Relaxed structures: FeTi2Si2

Films of FeTi2Si2 with (100) faces were cut to different thicknesses. Each has the bulk's composition, and bare surfaces. Indices refer to the conventional cell of the ordered crystal (P4/mbm). The in-plane lattice was held at the bulk's, and all atoms relaxed.

FeTi2Si2 (P4/mbm), spin-polarized, relaxed in r2SCAN+rVV10:
{"group": "P4/mbm", "cell": {"a": 6.161, "c": 3.666}, "sites": [["Fe", "2b", 0, 0, 0.5], ["Si", "4h", 0.1341, 0.3659, 0.5], ["Ti", "4g", 0.1709, 0.6709, 0]]}

The (100) surface of FeTi2Si2 (P4/mbm), 6.0 Å film, spin-polarized, relaxed in r2SCAN (doubtful):
10
Lattice="6.1745 0 0 0 3.6742 0 0 0 17.983" pbc="T T F"
Si 2.263 1.837 6.427
Ti 4.292 0 6.524
Fe 0.011 1.837 7.488
Si 3.862 1.837 8.221
Ti 1.921 0 8.378
Ti 5.008 0 9.606
Si 0.775 1.837 9.762
Fe 3.098 1.837 10.495
Ti 1.205 0 11.459
Si 5.35 1.837 11.556

The (100) surface of FeTi2Si2 (P4/mbm), 6.0 Å film, spin-polarized, relaxed in PBEsol:
10
Lattice="5.9814 0 0 0 3.781 0 0 0 17.983" pbc="T T F"
Si 2.08 1.89 6.452
Ti 4.459 0 6.734
Fe 5.956 1.89 7.561
Ti 1.759 0 8.289
Si 3.69 1.89 8.256
Ti 4.75 0 9.694
Si 0.699 1.89 9.728
Fe 2.966 1.89 10.422
Ti 1.468 0 11.249
Si 5.071 1.89 11.531

The (100) surface of FeTi2Si2 (P4/mbm), 6.0 Å film, spin-polarized, relaxed in r2SCAN+rVV10 (doubtful):
10
Lattice="6.1608 0 0 0 3.6662 0 0 0 17.983" pbc="T T F"
Si 2.255 1.833 6.425
Ti 4.292 0 6.525
Fe 0.009 1.833 7.492
Si 3.851 1.833 8.221
Ti 1.914 0 8.377
Ti 4.995 0 9.606
Si 0.77 1.833 9.762
Fe 3.09 1.833 10.491
Ti 1.212 0 11.458
Si 5.335 1.833 11.558

The (100) surface of FeTi2Si2 (P4/mbm), 9.0 Å film, spin-polarized, relaxed in r2SCAN (doubtful):
15
Lattice="6.1745 0 0 0 3.6742 0 0 0 20.974" pbc="T T F"
Si 2.295 1.837 6.382
Ti 4.339 0 6.499
Fe 0.036 1.837 7.422
Si 3.856 1.837 8.204
Ti 1.98 0 8.337
Ti 5.074 0 9.459
Si 0.845 1.837 9.675
Fe 3.087 1.837 10.487
Si 5.33 1.837 11.299
Ti 1.1 0 11.515
Ti 4.194 0 12.637
Si 2.318 1.837 12.77
Fe 6.139 1.837 13.552
Ti 1.835 0 14.475
Si 3.879 1.837 14.592

The (100) surface of FeTi2Si2 (P4/mbm), 9.0 Å film, spin-polarized, relaxed in PBEsol:
15
Lattice="5.9814 0 0 0 3.781 0 0 0 20.974" pbc="T T F"
Si 2.151 1.89 6.456
Ti 4.354 0 6.669
Fe 5.964 1.89 7.533
Ti 1.891 0 8.32
Si 3.725 1.89 8.281
Ti 4.902 0 9.523
Si 0.845 1.89 9.65
Fe 2.991 1.89 10.487
Si 5.136 1.89 11.324
Ti 1.079 0 11.451
Ti 4.09 0 12.654
Si 2.257 1.89 12.692
Fe 0.017 1.89 13.441
Ti 1.627 0 14.305
Si 3.83 1.89 14.518

The (100) surface of FeTi2Si2 (P4/mbm), 9.0 Å film, spin-polarized, relaxed in r2SCAN+rVV10 (doubtful):
15
Lattice="6.1608 0 0 0 3.6662 0 0 0 20.974" pbc="T T F"
Si 2.288 1.833 6.382
Ti 4.342 0 6.503
Fe 0.034 1.833 7.43
Si 3.846 1.833 8.207
Ti 1.974 0 8.338
Ti 5.062 0 9.462
Si 0.844 1.833 9.676
Fe 3.08 1.833 10.487
Si 5.317 1.833 11.298
Ti 1.099 0 11.512
Ti 4.187 0 12.636
Si 2.315 1.833 12.767
Fe 6.126 1.833 13.544
Ti 1.819 0 14.471
Si 3.872 1.833 14.592

The (100) surface of FeTi2Si2 (P4/mbm), 12.0 Å film, spin-polarized, relaxed in r2SCAN (doubtful):
20
Lattice="6.1745 0 0 0 3.6742 0 0 0 23.9649" pbc="T T F"
Si 2.278 1.837 6.337
Ti 4.31 0 6.437
Fe 0.025 1.837 7.361
Si 3.858 1.837 8.142
Ti 1.983 0 8.311
Ti 5.051 0 9.416
Si 0.817 1.837 9.62
Fe 3.075 1.837 10.419
Si 5.336 1.837 11.275
Ti 1.053 0 11.474
Ti 4.14 0 12.491
Si 2.249 1.837 12.69
Fe 6.162 1.837 13.546
Si 3.904 1.837 14.344
Ti 1.964 0 14.549
Ti 5.07 0 15.654
Si 0.771 1.837 15.823
Fe 3.112 1.837 16.604
Ti 1.223 0 17.528
Si 5.365 1.837 17.628

The (100) surface of FeTi2Si2 (P4/mbm), 12.0 Å film, spin-polarized, relaxed in PBEsol:
20
Lattice="5.9814 0 0 0 3.781 0 0 0 23.9649" pbc="T T F"
Si 2.125 1.89 6.461
Ti 4.356 0 6.668
Fe 5.946 1.89 7.536
Ti 1.885 0 8.321
Si 3.71 1.89 8.276
Ti 4.896 0 9.504
Si 0.847 1.89 9.648
Fe 2.993 1.89 10.482
Si 5.143 1.89 11.333
Ti 0.997 0 11.462
Ti 3.988 0 12.503
Si 2.152 1.89 12.632
Fe 0.002 1.89 13.483
Si 3.837 1.89 14.316
Ti 1.906 0 14.461
Ti 4.876 0 15.644
Si 0.719 1.89 15.689
Fe 2.955 1.89 16.429
Ti 1.365 0 17.297
Si 5.116 1.89 17.504

The (100) surface of FeTi2Si2 (P4/mbm), 12.0 Å film, spin-polarized, relaxed in r2SCAN+rVV10 (doubtful):
20
Lattice="6.1608 0 0 0 3.6662 0 0 0 23.9649" pbc="T T F"
Si 2.271 1.833 6.341
Ti 4.311 0 6.444
Fe 0.023 1.833 7.371
Si 3.848 1.833 8.148
Ti 1.977 0 8.317
Ti 5.038 0 9.422
Si 0.816 1.833 9.625
Fe 3.067 1.833 10.422
Si 5.323 1.833 11.278
Ti 1.05 0 11.474
Ti 4.13 0 12.491
Si 2.242 1.833 12.687
Fe 6.148 1.833 13.543
Si 3.896 1.833 14.34
Ti 1.958 0 14.543
Ti 5.057 0 15.648
Si 0.767 1.833 15.817
Fe 3.104 1.833 16.594
Ti 1.231 0 17.521
Si 5.351 1.833 17.624
